Relaxed structures: Ge2SSe

In Ge2SSe, every Ge atom was replaced by Cd, Sn or Pb. Each began in the structure of Ge2SSe, and the atoms and the lattice relaxed within its symmetry.

Ge2SSe (R-3m), unstable to distortion according to a learned potential, relaxed in PBE (CP2K):
{"group": "R-3m", "cell": {"a": 3.933, "c": 19.241}, "sites": [["Ge", "6c", 0, 0, 0.2534], ["S", "3a", 0, 0, 0], ["Se", "3b", 0, 0, 0.5]]}

Cd2SSe (R-3m), relaxed in PBE (CP2K):
{"group": "R-3m", "cell": {"a": 3.979, "c": 19.523}, "sites": [["Cd", "6c", 0, 0, 0.2532], ["S", "3a", 0, 0, 0], ["Se", "3b", 0, 0, 0.5]]}

Sn2SSe (R-3m), relaxed in PBE (CP2K):
{"group": "R-3m", "cell": {"a": 4.231, "c": 20.7}, "sites": [["S", "3a", 0, 0, 0], ["Se", "3b", 0, 0, 0.5], ["Sn", "6c", 0, 0, 0.2532]]}

Pb2SSe (R-3m), relaxed in PBE (CP2K):
{"group": "R-3m", "cell": {"a": 4.336, "c": 21.248}, "sites": [["Pb", "6c", 0, 0, 0.2531], ["S", "3a", 0, 0, 0], ["Se", "3b", 0, 0, 0.5]]}

Sn2SSe (R-3m), held on the lattice of Ge2SSe, relaxed in PBE (CP2K):
{"group": "R-3m", "cell": {"a": 3.932, "c": 19.243}, "sites": [["S", "3a", 0, 0, 0], ["Se", "3b", 0, 0, 0.5], ["Sn", "6c", 0, 0, 0.2537]]}
